Relaxed structures: KLa2NbO6

Biaxial strain was applied to KLa2NbO6 in the (001) plane. Positive strain is tensile. The atoms and the rest of the lattice relaxed, so that the only stress is the imposed one.

KLa2NbO6 (C2/m), relaxed in HSEsol:
{"group": "C2/m", "cell": {"a": 12.63, "b": 5.729, "c": 8.816, "beta": 106.17}, "sites": [["K", "4i", 0.1148, 0, 0.482], ["La", "4i", 0.0896, 0.5, 0.2068], ["La", "4i", 0.1299, 0, 0.928], ["Nb", "4i", 0.1589, 0.5, 0.7032], ["O", "4g", 0, 0.2525, 0], ["O", "4i", 0.1777, 0.5, 0.5063], ["O", "8j", 0.0489, 0.2704, 0.7064], ["O", "8j", 0.2376, 0.2306, 0.1685]]}

KLa2NbO6 (C2/m), -2% biaxial strain in the (001) plane, relaxed in HSE06:
{"group": "C2/m", "cell": {"a": 12.488, "b": 5.664, "c": 9.045, "beta": 105.71}, "sites": [["K", "4i", 0.1149, 0, 0.4825], ["La", "4i", 0.0904, 0.5, 0.2054], ["La", "4i", 0.1302, 0, 0.9284], ["Nb", "4i", 0.1584, 0.5, 0.7035], ["O", "4g", 0, 0.2544, 0], ["O", "4i", 0.1773, 0.5, 0.511], ["O", "8j", 0.0475, 0.2673, 0.7077], ["O", "8j", 0.2376, 0.2313, 0.168]]}

KLa2NbO6 (C2/m), -2% biaxial strain in the (001) plane, relaxed in PBEsol:
{"group": "C2/m", "cell": {"a": 12.408, "b": 5.625, "c": 8.986, "beta": 105.76}, "sites": [["K", "4i", 0.1151, 0, 0.4826], ["La", "4i", 0.091, 0.5, 0.2062], ["La", "4i", 0.1306, 0, 0.9284], ["Nb", "4i", 0.1579, 0.5, 0.7024], ["O", "4g", 0, 0.2541, 0], ["O", "4i", 0.1772, 0.5, 0.5075], ["O", "8j", 0.046, 0.2646, 0.7061], ["O", "8j", 0.2373, 0.2329, 0.1669]]}

KLa2NbO6 (C2/m), -2% biaxial strain in the (001) plane, relaxed in r2SCAN:
{"group": "C2/m", "cell": {"a": 12.509, "b": 5.672, "c": 9.034, "beta": 105.7}, "sites": [["K", "4i", 0.1146, 0, 0.4823], ["La", "4i", 0.0911, 0.5, 0.2069], ["La", "4i", 0.1303, 0, 0.9282], ["Nb", "4i", 0.1579, 0.5, 0.7016], ["O", "4g", 0, 0.2542, 0], ["O", "4i", 0.1775, 0.5, 0.5079], ["O", "8j", 0.0468, 0.2659, 0.7052], ["O", "8j", 0.2377, 0.2317, 0.1685]]}

KLa2NbO6 (C2/m), -2% biaxial strain in the (001) plane, relaxed in HSEsol:
{"group": "C2/m", "cell": {"a": 12.377, "b": 5.615, "c": 8.95, "beta": 105.8}, "sites": [["K", "4i", 0.1144, 0, 0.4824], ["La", "4i", 0.0912, 0.5, 0.2067], ["La", "4i", 0.1303, 0, 0.9282], ["Nb", "4i", 0.158, 0.5, 0.702], ["O", "4g", 0, 0.2543, 0], ["O", "4i", 0.1777, 0.5, 0.5084], ["O", "8j", 0.0467, 0.2661, 0.7058], ["O", "8j", 0.2377, 0.2316, 0.1678]]}

KLa2NbO6 (C2/m), -1% biaxial strain in the (001) plane, relaxed in HSE06:
{"group": "C2/m", "cell": {"a": 12.616, "b": 5.722, "c": 8.97, "beta": 105.89}, "sites": [["K", "4i", 0.1151, 0, 0.4823], ["La", "4i", 0.0895, 0.5, 0.2057], ["La", "4i", 0.13, 0, 0.9283], ["Nb", "4i", 0.1589, 0.5, 0.7038], ["O", "4g", 0, 0.2535, 0], ["O", "4i", 0.1772, 0.5, 0.5094], ["O", "8j", 0.0486, 0.2694, 0.7079], ["O", "8j", 0.2374, 0.2307, 0.1685]]}

KLa2NbO6 (C2/m), -1% biaxial strain in the (001) plane, relaxed in PBEsol:
{"group": "C2/m", "cell": {"a": 12.535, "b": 5.683, "c": 8.912, "beta": 105.93}, "sites": [["K", "4i", 0.1152, 0, 0.4822], ["La", "4i", 0.0903, 0.5, 0.2063], ["La", "4i", 0.1303, 0, 0.9282], ["Nb", "4i", 0.1583, 0.5, 0.7029], ["O", "4g", 0, 0.2532, 0], ["O", "4i", 0.1773, 0.5, 0.5063], ["O", "8j", 0.047, 0.2668, 0.7063], ["O", "8j", 0.2372, 0.2325, 0.1674]]}

KLa2NbO6 (C2/m), -1% biaxial strain in the (001) plane, relaxed in r2SCAN:
{"group": "C2/m", "cell": {"a": 12.637, "b": 5.73, "c": 8.963, "beta": 105.89}, "sites": [["K", "4i", 0.1147, 0, 0.482], ["La", "4i", 0.0903, 0.5, 0.2069], ["La", "4i", 0.1301, 0, 0.928], ["Nb", "4i", 0.1584, 0.5, 0.7022], ["O", "4g", 0, 0.2533, 0], ["O", "4i", 0.1776, 0.5, 0.5068], ["O", "8j", 0.0478, 0.2681, 0.7054], ["O", "8j", 0.2376, 0.2313, 0.1688]]}

KLa2NbO6 (C2/m), -1% biaxial strain in the (001) plane, relaxed in HSEsol:
{"group": "C2/m", "cell": {"a": 12.504, "b": 5.672, "c": 8.879, "beta": 105.96}, "sites": [["K", "4i", 0.1145, 0, 0.4821], ["La", "4i", 0.0904, 0.5, 0.2068], ["La", "4i", 0.1301, 0, 0.928], ["Nb", "4i", 0.1585, 0.5, 0.7026], ["O", "4g", 0, 0.2534, 0], ["O", "4i", 0.1778, 0.5, 0.5073], ["O", "8j", 0.0478, 0.2683, 0.706], ["O", "8j", 0.2376, 0.2312, 0.1682]]}

KLa2NbO6 (C2/m), +1% biaxial strain in the (001) plane, relaxed in HSE06:
{"group": "C2/m", "cell": {"a": 12.871, "b": 5.837, "c": 8.847, "beta": 106.34}, "sites": [["K", "4i", 0.1159, 0, 0.4829], ["La", "4i", 0.0872, 0.5, 0.2063], ["La", "4i", 0.1296, 0, 0.9287], ["Nb", "4i", 0.16, 0.5, 0.7049], ["O", "4g", 0, 0.2519, 0], ["O", "4i", 0.1768, 0.5, 0.5071], ["O", "8j", 0.051, 0.2735, 0.7089], ["O", "8j", 0.2371, 0.229, 0.1692]]}

KLa2NbO6 (C2/m), +1% biaxial strain in the (001) plane, relaxed in PBEsol:
{"group": "C2/m", "cell": {"a": 12.788, "b": 5.798, "c": 8.789, "beta": 106.36}, "sites": [["K", "4i", 0.1158, 0, 0.4821], ["La", "4i", 0.0884, 0.5, 0.2065], ["La", "4i", 0.1299, 0, 0.9282], ["Nb", "4i", 0.1594, 0.5, 0.7043], ["O", "4g", 0, 0.2515, 0], ["O", "4i", 0.1772, 0.5, 0.5044], ["O", "8j", 0.0492, 0.271, 0.7072], ["O", "8j", 0.2369, 0.2312, 0.168]]}

KLa2NbO6 (C2/m), +1% biaxial strain in the (001) plane, relaxed in r2SCAN:
{"group": "C2/m", "cell": {"a": 12.892, "b": 5.846, "c": 8.842, "beta": 106.34}, "sites": [["K", "4i", 0.1153, 0, 0.4819], ["La", "4i", 0.0884, 0.5, 0.207], ["La", "4i", 0.1297, 0, 0.928], ["Nb", "4i", 0.1594, 0.5, 0.7035], ["O", "4g", 0, 0.2516, 0], ["O", "4i", 0.1775, 0.5, 0.505], ["O", "8j", 0.0501, 0.2722, 0.7064], ["O", "8j", 0.2373, 0.2299, 0.1693]]}

KLa2NbO6 (C2/m), +1% biaxial strain in the (001) plane, relaxed in HSEsol:
{"group": "C2/m", "cell": {"a": 12.756, "b": 5.787, "c": 8.76, "beta": 106.38}, "sites": [["K", "4i", 0.1152, 0, 0.4822], ["La", "4i", 0.0885, 0.5, 0.2069], ["La", "4i", 0.1296, 0, 0.9281], ["Nb", "4i", 0.1594, 0.5, 0.7039], ["O", "4g", 0, 0.2516, 0], ["O", "4i", 0.1776, 0.5, 0.5055], ["O", "8j", 0.05, 0.2725, 0.7071], ["O", "8j", 0.2374, 0.2298, 0.1688]]}

KLa2NbO6 (C2/m), +2% biaxial strain in the (001) plane, relaxed in HSE06:
{"group": "C2/m", "cell": {"a": 12.998, "b": 5.895, "c": 8.796, "beta": 106.59}, "sites": [["K", "4i", 0.1166, 0, 0.4838], ["La", "4i", 0.0857, 0.5, 0.2067], ["La", "4i", 0.1293, 0, 0.9292], ["Nb", "4i", 0.1607, 0.5, 0.7056], ["O", "4g", 0, 0.2512, 0], ["O", "4i", 0.1764, 0.5, 0.5061], ["O", "8j", 0.0523, 0.2755, 0.7098], ["O", "8j", 0.2369, 0.2277, 0.1695]]}

KLa2NbO6 (C2/m), +2% biaxial strain in the (001) plane, relaxed in PBEsol:
{"group": "C2/m", "cell": {"a": 12.914, "b": 5.855, "c": 8.737, "beta": 106.6}, "sites": [["K", "4i", 0.1163, 0, 0.4825], ["La", "4i", 0.0871, 0.5, 0.2067], ["La", "4i", 0.1297, 0, 0.9285], ["Nb", "4i", 0.1599, 0.5, 0.7051], ["O", "4g", 0, 0.2508, 0], ["O", "4i", 0.177, 0.5, 0.5036], ["O", "8j", 0.0504, 0.273, 0.708], ["O", "8j", 0.2368, 0.2302, 0.1682]]}

KLa2NbO6 (C2/m), +2% biaxial strain in the (001) plane, relaxed in r2SCAN:
{"group": "C2/m", "cell": {"a": 13.019, "b": 5.904, "c": 8.791, "beta": 106.58}, "sites": [["K", "4i", 0.1159, 0, 0.4824], ["La", "4i", 0.0871, 0.5, 0.2072], ["La", "4i", 0.1295, 0, 0.9283], ["Nb", "4i", 0.16, 0.5, 0.7043], ["O", "4g", 0, 0.2509, 0], ["O", "4i", 0.1773, 0.5, 0.5042], ["O", "8j", 0.0513, 0.2742, 0.7072], ["O", "8j", 0.2372, 0.2288, 0.1695]]}

KLa2NbO6 (C2/m), +2% biaxial strain in the (001) plane, relaxed in HSEsol:
{"group": "C2/m", "cell": {"a": 12.883, "b": 5.844, "c": 8.709, "beta": 106.61}, "sites": [["K", "4i", 0.1158, 0, 0.4828], ["La", "4i", 0.0872, 0.5, 0.2071], ["La", "4i", 0.1294, 0, 0.9284], ["Nb", "4i", 0.16, 0.5, 0.7047], ["O", "4g", 0, 0.2509, 0], ["O", "4i", 0.1773, 0.5, 0.5047], ["O", "8j", 0.0512, 0.2745, 0.7078], ["O", "8j", 0.2373, 0.2287, 0.169]]}

KLa2NbO6 (C2/m), +2% biaxial strain in the (001) plane, other dimensions held, relaxed in HSE06:
{"group": "C2/m", "cell": {"a": 12.998, "b": 5.895, "c": 8.919, "beta": 106.41}, "sites": [["K", "4i", 0.1172, 0, 0.4857], ["La", "4i", 0.0849, 0.5, 0.2054], ["La", "4i", 0.1295, 0, 0.9298], ["Nb", "4i", 0.1611, 0.5, 0.7072], ["O", "4g", 0, 0.2523, 0], ["O", "4i", 0.1757, 0.5, 0.5095], ["O", "8j", 0.0526, 0.2755, 0.7125], ["O", "8j", 0.2367, 0.2276, 0.1689]]}

KLa2NbO6 (C2/m), +2% biaxial strain in the (001) plane, other dimensions held, relaxed in PBEsol:
{"group": "C2/m", "cell": {"a": 12.914, "b": 5.855, "c": 8.861, "beta": 106.44}, "sites": [["K", "4i", 0.1168, 0, 0.4842], ["La", "4i", 0.0864, 0.5, 0.2056], ["La", "4i", 0.1298, 0, 0.9292], ["Nb", "4i", 0.1603, 0.5, 0.7064], ["O", "4g", 0, 0.2519, 0], ["O", "4i", 0.1759, 0.5, 0.5066], ["O", "8j", 0.0508, 0.273, 0.7107], ["O", "8j", 0.2366, 0.2299, 0.1677]]}

KLa2NbO6 (C2/m), +2% biaxial strain in the (001) plane, other dimensions held, relaxed in r2SCAN:
{"group": "C2/m", "cell": {"a": 13.019, "b": 5.904, "c": 8.913, "beta": 106.4}, "sites": [["K", "4i", 0.1164, 0, 0.4843], ["La", "4i", 0.0864, 0.5, 0.2062], ["La", "4i", 0.1297, 0, 0.929], ["Nb", "4i", 0.1604, 0.5, 0.7056], ["O", "4g", 0, 0.252, 0], ["O", "4i", 0.1763, 0.5, 0.5071], ["O", "8j", 0.0516, 0.2741, 0.7098], ["O", "8j", 0.237, 0.2286, 0.1691]]}

KLa2NbO6 (C2/m), +2% biaxial strain in the (001) plane, other dimensions held, relaxed in HSEsol:
{"group": "C2/m", "cell": {"a": 12.883, "b": 5.844, "c": 8.831, "beta": 106.48}, "sites": [["K", "4i", 0.1164, 0, 0.4848], ["La", "4i", 0.0865, 0.5, 0.2061], ["La", "4i", 0.1295, 0, 0.9291], ["Nb", "4i", 0.1604, 0.5, 0.7061], ["O", "4g", 0, 0.2519, 0], ["O", "4i", 0.1763, 0.5, 0.5077], ["O", "8j", 0.0515, 0.2744, 0.7105], ["O", "8j", 0.2371, 0.2285, 0.1686]]}
